Relaxed structures: HfZr2GeO8

Hydrostatic pressure was applied to HfZr2GeO8. The atoms and the lattice relaxed at each pressure.

HfZr2GeO8 (Amm2), at 1.5 GPa, relaxed in r2SCAN (VASP):
{"group": "Amm2", "cell": {"a": 3.575, "b": 6.871, "c": 10.627}, "sites": [["Ge", "2b", 0.5, 0, 0.4899], ["Hf", "2b", 0.5, 0, 0.9997], ["O", "2a", 0, 0, 0.1492], ["O", "2a", 0, 0, 0.4219], ["O", "2a", 0, 0, 0.6678], ["O", "2a", 0, 0, 0.9085], ["O", "4e", 0.5, 0.2279, 0.5839], ["O", "4e", 0.5, 0.2359, 0.345], ["Zr", "4d", 0, 0.2471, 0.7526]]}

HfZr2GeO8 (Amm2), at 1.5 GPa, relaxed in PBEsol (Quantum ESPRESSO):
{"group": "Amm2", "cell": {"a": 3.563, "b": 6.88, "c": 10.532}, "sites": [["Ge", "2b", 0.5, 0, 0.4923], ["Hf", "2b", 0.5, 0, 0.9991], ["O", "2a", 0, 0, 0.1487], ["O", "2a", 0, 0, 0.4198], ["O", "2a", 0, 0, 0.6649], ["O", "2a", 0, 0, 0.9058], ["O", "4e", 0.5, 0.2288, 0.5868], ["O", "4e", 0.5, 0.2385, 0.346], ["Zr", "4d", 0, 0.2463, 0.7519]]}

HfZr2GeO8 (Amm2), at 3 GPa, relaxed in r2SCAN (VASP):
{"group": "Amm2", "cell": {"a": 3.567, "b": 6.861, "c": 10.578}, "sites": [["Ge", "2b", 0.5, 0, 0.49], ["Hf", "2b", 0.5, 0, 0.9998], ["O", "2a", 0, 0, 0.1486], ["O", "2a", 0, 0, 0.4217], ["O", "2a", 0, 0, 0.6668], ["O", "2a", 0, 0, 0.9078], ["O", "4e", 0.5, 0.228, 0.5847], ["O", "4e", 0.5, 0.2357, 0.3456], ["Zr", "4d", 0, 0.247, 0.7523]]}

HfZr2GeO8 (Amm2), at 3 GPa, relaxed in PBEsol (Quantum ESPRESSO):
{"group": "Amm2", "cell": {"a": 3.555, "b": 6.868, "c": 10.487}, "sites": [["Ge", "2b", 0.5, 0, 0.4923], ["Hf", "2b", 0.5, 0, 0.9992], ["O", "2a", 0, 0, 0.1482], ["O", "2a", 0, 0, 0.4196], ["O", "2a", 0, 0, 0.6639], ["O", "2a", 0, 0, 0.9051], ["O", "4e", 0.5, 0.2289, 0.5875], ["O", "4e", 0.5, 0.2382, 0.3466], ["Zr", "4d", 0, 0.2462, 0.7518]]}

HfZr2GeO8 (Amm2), at 4.5 GPa, relaxed in r2SCAN (VASP):
{"group": "Amm2", "cell": {"a": 3.56, "b": 6.85, "c": 10.533}, "sites": [["Ge", "2b", 0.5, 0, 0.4901], ["Hf", "2b", 0.5, 0, 0.9998], ["O", "2a", 0, 0, 0.1481], ["O", "2a", 0, 0, 0.4215], ["O", "2a", 0, 0, 0.6658], ["O", "2a", 0, 0, 0.9071], ["O", "4e", 0.5, 0.2282, 0.5855], ["O", "4e", 0.5, 0.2355, 0.3462], ["Zr", "4d", 0, 0.2469, 0.7521]]}

HfZr2GeO8 (Amm2), at 4.5 GPa, relaxed in PBEsol (Quantum ESPRESSO):
{"group": "Amm2", "cell": {"a": 3.548, "b": 6.857, "c": 10.444}, "sites": [["Ge", "2b", 0.5, 0, 0.4924], ["Hf", "2b", 0.5, 0, 0.9992], ["O", "2a", 0, 0, 0.1477], ["O", "2a", 0, 0, 0.4193], ["O", "2a", 0, 0, 0.663], ["O", "2a", 0, 0, 0.9045], ["O", "4e", 0.5, 0.229, 0.5882], ["O", "4e", 0.5, 0.2379, 0.3472], ["Zr", "4d", 0, 0.2461, 0.7516]]}

HfZr2GeO8 (Amm2), at 6 GPa, relaxed in r2SCAN (VASP):
{"group": "Amm2", "cell": {"a": 3.552, "b": 6.84, "c": 10.491}, "sites": [["Ge", "2b", 0.5, 0, 0.4903], ["Hf", "2b", 0.5, 0, 0.9998], ["O", "2a", 0, 0, 0.1476], ["O", "2a", 0, 0, 0.4213], ["O", "2a", 0, 0, 0.665], ["O", "2a", 0, 0, 0.9065], ["O", "4e", 0.5, 0.2283, 0.5862], ["O", "4e", 0.5, 0.2354, 0.3467], ["Zr", "4d", 0, 0.2468, 0.752]]}

HfZr2GeO8 (Amm2), at 6 GPa, relaxed in PBEsol (Quantum ESPRESSO):
{"group": "Amm2", "cell": {"a": 3.541, "b": 6.846, "c": 10.404}, "sites": [["Ge", "2b", 0.5, 0, 0.4924], ["Hf", "2b", 0.5, 0, 0.9993], ["O", "2a", 0, 0, 0.1472], ["O", "2a", 0, 0, 0.419], ["O", "2a", 0, 0, 0.6621], ["O", "2a", 0, 0, 0.9039], ["O", "4e", 0.5, 0.2291, 0.5889], ["O", "4e", 0.5, 0.2377, 0.3477], ["Zr", "4d", 0, 0.246, 0.7514]]}
